Computed properties of LaMnIrP2 (F222)

This crystal was derived from LaMnRuP2 (I-4m2) by rearranging the Mn and Ru atoms into a pattern of space group F222, then replacing Ru by Ir.

How was it computed?
Structure relaxed by PBEsol in the program VASP. Also run on that structure: the hybrid HSE06 (VASP). Relaxed separately: the machine-learned potential MACE-MPA-0.

Computing times, on virtual CPUs of a shared Intel Xeon server
Method | k-points | One run
PBEsol (VASP) | 6×6×6 | not given
r2SCAN (VASP) | 6×6×6 | not given
HSE06 (VASP) | 6×6×6 | not given
MACE-MPA-0 | n/a | under 1 s on 1 CPU
PBEsol+DMFT (w2dynamics) | 8×8×8 | 13 min on 16 CPUs
One run is the wall time to compute the 15-atom cell from scratch, at fixed geometry with those k-points, plus any analysis of its bands, orbitals and charges, which differs between methods. HSE06 (VASP) takes its exact exchange from every second k-point along each axis. DMFT's k-points and times are for primitive cells, which can have fewer atoms, and one run covers its bands and all the iterations of its loop.

The properties listed below are for a state with no moment on Mn. The formation energy's elemental references include antiferromagnetic fcc Mn and orthorhombic P. HSE06 tends to make a metal's bands too wide and its moments too large, so a GGA is often nearer to measurement. The density of states is a broadened average over interpolated bands, and can be 20% or more from the value at the Fermi level itself.

Where are the atoms?
data_LaMnIrP2
_symmetry_space_group_name_H-M 'F222'
_symmetry_Int_Tables_number 22
_cell_length_a 5.573
_cell_length_b 10.665
_cell_length_c 16.69
_cell_angle_alpha 90
_cell_angle_beta 90
_cell_angle_gamma 90
loop_
_atom_site_label
_atom_site_fract_x
_atom_site_fract_y
_atom_site_fract_z
P1 0 0.3589 0
P2 0.0265 0.1434 0.1663
Mn1 0.25 0.25 0.081
Ir1 0.25 0.25 0.75
Ir2 0.25 0.25 0.5847
Mn2 0.25 0.25 0.25
La1 0 0 0.3325
La2 0 0 0

What does the calculation predict?
Property | PBEsol | HSE06 | MACE-MPA-0
Formation energy (eV/atom) | −1.041 | n/a | −0.985
Volume per atom (Å³) | 16.53 | n/a | 16.69
Bulk modulus (GPa) | n/a | n/a | 84
Density of states within 0.4 eV of E_F (states/eV per atom) | 0.63 | 0.39 | n/a

It has no band gap in PBEsol. It has none in HSE06 either. Dynamical mean-field theory (PBEsol+DMFT in w2dynamics; U = 6 eV and J = 0.76 eV on Mn d; a static U of 2 eV on P p; no 4f states) describes the paramagnet at 600 K. Such results depend on U and J, and some true Mott insulators stay metals. The paramagnet is a Fermi liquid. It has a mass enhancement of 1.2 and no large unscreened d moment.

What is known of its stability?
At 0 K, MACE-MPA-0 finds no imaginary vibration in a supercell of 60 atoms.